CdZn5S4Te2 (P3m1)

CdZn5S4Te2 was built from MgZn5S4Te2 (P3m1; itself made from ZnS by substitution) by replacing Mg by Cd.

The geometry is from r2SCAN (our DFT code, 500 eV cutoff) under symmetry constraints. Single-point runs followed with the hybrid HSE06 (our DFT code).

Computing times, on virtual CPUs of a shared AMD EPYC server
Method | k-points | One run
r2SCAN (our DFT code) | 7×7×1 | 45 s on 1 CPU
r2SCAN+SOC (our DFT code) | 7×7×1 | 59 s on 2 CPUs
HSE06 (our DFT code) | 4×4×1 | 87 s on 1 CPU
HSE12s (our DFT code) | 4×4×1 | 91 s on 1 CPU
One run is the wall time to compute the 12-atom cell from scratch, at fixed geometry with those k-points, plus any analysis of its bands, orbitals and charges, which differs between methods.

Spin-orbit coupling is left out of the properties listed below, though the crystal holds Te. The formation energy's elemental references include the S8 molecule. For the thermal conductivity, force constants were fitted to randomly displaced supercells, with k-meshes of their own, for the phonons' Boltzmann equation with three-phonon, four-phonon and isotope scattering. The crystal is perfect, ordered and at its 0 K volume, and conduction and scattering by electrons are left out. With r2SCAN or PBEsol, half of about 90 measured crystals came within a fifth and nine in ten within a factor of 2, not counting the softest and most anharmonic, for which no value is given. Heat that tunnels between modes is added, by Wigner's formula. Where a gap was too narrow for Born charges, long-range dipole forces are left out, which in tests changed a value by up to about 10%. A random alloy can conduct several times less than an ordered one, and tens of times less if its masses differ widely. A learned potential lacks long-range dipole forces, and is typically 10 to 25% from DFT.

The crystal is trigonal, P3m1 (No. 156), with a = 4.015 Å, c = 20.007 Å. Its sites are Cd 1a (0, 0, 0.3390); S 1c (2/3, 1/3, 0.9498), 1a (0, 0, 0.7990), 1b (1/3, 2/3, 0.6482), 1b (1/3, 2/3, 0.1014); Zn 1c (2/3, 1/3, 0.8332), 1a (0, 0, 0.6824), 1c (2/3, 1/3, 0.1356), 1b (1/3, 2/3, 0.5323), 1b (1/3, 2/3, 0.9846); Te 1a (0, 0, 0.4775), 1c (2/3, 1/3, 0.2669).

Property | Method and value
Band gap (eV) | r2SCAN gives 0.06, HSE06 gives 0.48
Formation energy (eV/atom) | r2SCAN gives −0.741
Volume per atom (Å³) | r2SCAN gives 23.27
Mean lattice thermal conductivity at 300 K (W/(m K)) | r2SCAN gives 3.19

The r2SCAN gap is so narrow that the bands may be crossed or inverted. SCAN+rVV10 in the program VASP has no result, as its relaxation didn't settle in 14 steps.

At 0 K, r2SCAN finds no imaginary vibration at the zone centre, though PBEsol in our DFT code finds a vibration that is very soft or unstable.